Relaxed structures: BaTaNO2

In BaTaNO2, every Ba atom was replaced by Ca or Pb. Each began in the structure of BaTaNO2, and the atoms and the lattice relaxed within its symmetry.

BaTaNO2 (P4/mmm), unstable to distortion according to a learned potential, relaxed in LDA (GPAW):
{"group": "P4/mmm", "cell": {"a": 4.047, "c": 4.072}, "sites": [["Ba", "1a", 0, 0, 0], ["N", "1c", 0.5, 0.5, 0], ["O", "2e", 0, 0.5, 0.5], ["Ta", "1d", 0.5, 0.5, 0.5]]}

BaTaNO2 (P4/mmm), unstable to distortion according to a learned potential, relaxed in SCAN (GPAW):
{"group": "P4/mmm", "cell": {"a": 4.101, "c": 4.099}, "sites": [["Ba", "1a", 0, 0, 0], ["N", "1c", 0.5, 0.5, 0], ["O", "2e", 0, 0.5, 0.5], ["Ta", "1d", 0.5, 0.5, 0.5]]}

CaTaNO2 (P4/mmm), unstable to distortion according to a learned potential, relaxed in PBEsol (VASP):
{"group": "P4/mmm", "cell": {"a": 3.957, "c": 4.066}, "sites": [["Ca", "1a", 0, 0, 0], ["N", "1c", 0.5, 0.5, 0], ["O", "2e", 0, 0.5, 0.5], ["Ta", "1d", 0.5, 0.5, 0.5]]}

CaTaNO2 (P4/mmm), unstable to distortion according to a learned potential, relaxed in LDA (GPAW):
{"group": "P4/mmm", "cell": {"a": 3.915, "c": 4.031}, "sites": [["Ca", "1a", 0, 0, 0], ["N", "1c", 0.5, 0.5, 0], ["O", "2e", 0, 0.5, 0.5], ["Ta", "1d", 0.5, 0.5, 0.5]]}

CaTaNO2 (P4/mmm), unstable to distortion according to a learned potential, relaxed in SCAN (GPAW):
{"group": "P4/mmm", "cell": {"a": 3.957, "c": 4.053}, "sites": [["Ca", "1a", 0, 0, 0], ["N", "1c", 0.5, 0.5, 0], ["O", "2e", 0, 0.5, 0.5], ["Ta", "1d", 0.5, 0.5, 0.5]]}

PbTaNO2 (P4/mmm), unstable to distortion according to a learned potential, relaxed in PBEsol (VASP):
{"group": "P4/mmm", "cell": {"a": 4.001, "c": 4.136}, "sites": [["N", "1c", 0.5, 0.5, 0], ["O", "2e", 0, 0.5, 0.5], ["Pb", "1a", 0, 0, 0], ["Ta", "1d", 0.5, 0.5, 0.5]]}

PbTaNO2 (P4/mmm), unstable to distortion according to a learned potential, relaxed in LDA (GPAW):
{"group": "P4/mmm", "cell": {"a": 3.96, "c": 4.104}, "sites": [["N", "1c", 0.5, 0.5, 0], ["O", "2e", 0, 0.5, 0.5], ["Pb", "1a", 0, 0, 0], ["Ta", "1d", 0.5, 0.5, 0.5]]}

PbTaNO2 (P4/mmm), unstable to distortion according to a learned potential, relaxed in SCAN (GPAW):
{"group": "P4/mmm", "cell": {"a": 4.004, "c": 4.131}, "sites": [["N", "1c", 0.5, 0.5, 0], ["O", "2e", 0, 0.5, 0.5], ["Pb", "1a", 0, 0, 0], ["Ta", "1d", 0.5, 0.5, 0.5]]}

PbTaNO2 (P4/mmm), held on the lattice of BaTaNO2, relaxed in r2SCAN (VASP):
{"group": "P4/mmm", "cell": {"a": 4.104, "c": 4.108}, "sites": [["N", "1c", 0.5, 0.5, 0], ["O", "2e", 0, 0.5, 0.5], ["Pb", "1a", 0, 0, 0], ["Ta", "1d", 0.5, 0.5, 0.5]]}

PbTaNO2 (P4/mmm), held on the lattice of BaTaNO2, relaxed in PBEsol (VASP):
{"group": "P4/mmm", "cell": {"a": 4.078, "c": 4.1}, "sites": [["N", "1c", 0.5, 0.5, 0], ["O", "2e", 0, 0.5, 0.5], ["Pb", "1a", 0, 0, 0], ["Ta", "1d", 0.5, 0.5, 0.5]]}

PbTaNO2 (P4/mmm), held on the lattice of BaTaNO2, relaxed in LDA (GPAW):
{"group": "P4/mmm", "cell": {"a": 4.047, "c": 4.072}, "sites": [["N", "1c", 0.5, 0.5, 0], ["O", "2e", 0, 0.5, 0.5], ["Pb", "1a", 0, 0, 0], ["Ta", "1d", 0.5, 0.5, 0.5]]}

PbTaNO2 (P4/mmm), held on the lattice of BaTaNO2, relaxed in SCAN (GPAW):
{"group": "P4/mmm", "cell": {"a": 4.101, "c": 4.099}, "sites": [["N", "1c", 0.5, 0.5, 0], ["O", "2e", 0, 0.5, 0.5], ["Pb", "1a", 0, 0, 0], ["Ta", "1d", 0.5, 0.5, 0.5]]}
